Computed properties of BaSi4O9 (C2)

This crystal was derived from PbGe4O9 (C2) by replacing Ge by Si, then replacing Pb by Ba.

Method
Structure relaxed by r2SCAN in our DFT code. Also run on that structure: G0W0@PBEsol (VASP). Relaxed separately: PBEsol (our DFT code).

Computing times, on virtual CPUs of a shared AMD EPYC server
Method | k-points | One run
r2SCAN (our DFT code) | 5×5×6 | 1.8 min on 1 CPU
PBEsol (our DFT code) | 5×5×6 | 64 s on 1 CPU
mBJ (VASP) | 5×5×6 | not given
mTASK (VASP) | 5×5×6 | not given
HSE06 (our DFT code) | 3×3×4 | 91 s on 1 CPU
DSH (our DFT code) | 3×3×4 | 1.8 min on 1 CPU
G0W0@PBEsol (VASP) | 3×3×4 | not given
evGW@r2SCAN (VASP) | 2×2×3 | not given
G0W0+BSE (VASP) | 4×4×6 | not given
One run is the wall time to compute the 14-atom cell from scratch, at fixed geometry with those k-points, plus any analysis of its bands, orbitals and charges, which differs between methods. One run of DSH (our DFT code) leaves out the run for its permittivity. The time of a method with +BSE in its name includes its semilocal bands and screening, but not the run whose gap it borrows.

The G0W0@PBEsol gap is rough, as its basis and k-mesh aren't fully converged.

Structure
The crystal is monoclinic (C2). Its primitive cell in extended XYZ format, in Å:
14
Lattice="3.5424 -5.659 0.0798 3.5424 5.659 0.0798 -1.798 0 3.9268" pbc="T T T"
O 3.542 -2.796 0.08
O 2.827 3.444 3.388
O 2.459 3.444 0.698
O 2.822 0.877 3.397
O 2.465 0.877 0.69
O 3.985 -0.926 1.92
O 1.302 -0.926 2.167
O 4.482 2.159 1.64
O 0.805 2.159 2.447
Si 3.542 2.155 0.08
Si 2.643 0.025 2.043
Si 4.5 -2.394 1.361
Si 0.787 -2.394 2.726
Ba 3.542 -5.494 0.08

Stability
At 0 K, r2SCAN finds no imaginary vibration at the zone centre.

Properties
Property | Method and value
Band gap (eV) | r2SCAN gives 5.09, G0W0@PBEsol gives 6.71, PBEsol gives 4.58
Formation energy (eV/atom) | r2SCAN gives −3.052, PBEsol gives −2.901
Volume per atom (Å³) | r2SCAN gives 11.36, PBEsol gives 11.35
Mean static permittivity | PBEsol gives 10.8
Bulk modulus (GPa) | PBEsol gives 150
Harmonic-mean electron mass (m_e) | r2SCAN gives 0.701, PBEsol gives 0.580

In r2SCAN the gap is direct; the valence edge is mainly O p. evGW@r2SCAN tends to overestimate gaps. The self-consistent evGW@r2SCAN in the program VASP gives a band gap of 7.77 eV. Excitons were added by the Bethe-Salpeter equation (G0W0+BSE, in VASP), on PBEsol bands moved rigidly to the gap of G0W0@PBEsol. The equation's k-mesh and limited bands can put its refractive index 5% off, or 10% near the absorption edge. Too narrow a borrowed gap puts the excitons too low by as much, and an index too high. In G0W0+BSE, the mean refractive index at 589 nm is 1.76.